Trigonal Ge2Ti2Te5 from first principles

The starting structure is that of Ge2Sb2Te5 (P-3m1), with Sb replaced by Ti.

We optimised the atoms and lattice with plane-wave rev-vdW-DF2 in VASP, keeping the symmetry.

Computing times, on virtual CPUs of a shared server
Method | k-points | One run
rev-vdW-DF2 (VASP) | 9×9×2 | 3.8 min on 8 CPUs
r2SCAN+rVV10 (VASP) | 9×9×2 | 23 min on 1 CPU
One run is the wall time to compute the 9-atom cell from scratch, at fixed geometry with those k-points, plus any analysis of its bands, orbitals and charges, which differs between methods.

The density of states is a broadened average over interpolated bands, and can be 20% or more from the value at the Fermi level itself.

data_Ge2Ti2Te5
_symmetry_space_group_name_H-M 'P-3m1'
_symmetry_Int_Tables_number 164
_cell_length_a 3.804
_cell_length_b 3.804
_cell_length_c 18.579
_cell_angle_alpha 90
_cell_angle_beta 90
_cell_angle_gamma 120
loop_
_atom_site_label
_atom_site_fract_x
_atom_site_fract_y
_atom_site_fract_z
Ti1 0 0 0.3277
Ge1 0.6667 0.3333 0.103
Te1 0 0 0
Te2 0.3333 0.6667 0.2333
Te3 0.6667 0.3333 0.4173

Formation energy (eV/atom): rev-vdW-DF2 gives −0.349
Volume per atom (Å³): rev-vdW-DF2 gives 25.87
Density of states at E_F (states/eV per atom): rev-vdW-DF2 gives 0.73

It has no band gap in rev-vdW-DF2.